Relaxed structures: NbCr3C4

Films of NbCr3C4 with (100) faces were cut to different thicknesses. Each has the bulk's composition, and bare surfaces. Indices refer to the conventional cell of the ordered crystal (C2/m). On the cubic axes of the simpler crystal in which Cr and Nb aren't told apart, (100) is of the type {111}. The in-plane lattice was held at the bulk's, and all atoms relaxed.

The (100) surface of NbCr3C4 (C2/m), 4.8 Å film, spin-polarized, relaxed in PBE (VASP):
8
Lattice="3.0185 0 0 0 5.2088 0 0 0 17.5961" pbc="T T F"
Cr 0 3.558 6.731
C 1.509 2.681 7.468
C 0 5.099 7.602
Nb 0 1.718 8.798
Cr 1.509 4.322 8.798
C 0 3.545 9.994
C 1.509 0.754 10.128
Cr 0 5.086 10.865

The (100) surface of NbCr3C4 (C2/m), 9.6 Å film, spin-polarized, relaxed in PBE (VASP):
16
Lattice="3.0185 0 0 0 5.2088 0 0 0 22.3938" pbc="T T F"
Cr 0 3.619 6.729
C 1.509 2.734 7.462
C 0 5.117 7.645
Nb 0 1.743 8.774
Cr 1.509 4.378 8.89
C 1.509 0.806 10.064
C 0 3.507 10.053
Cr 0 5.147 11.096
Cr 1.509 2.611 11.297
C 0 1.743 12.33
C 1.509 4.251 12.341
Cr 0 3.38 13.504
Nb 1.509 0.806 13.62
C 1.509 2.64 14.749
C 0 5.024 14.932
Cr 1.509 4.139 15.665
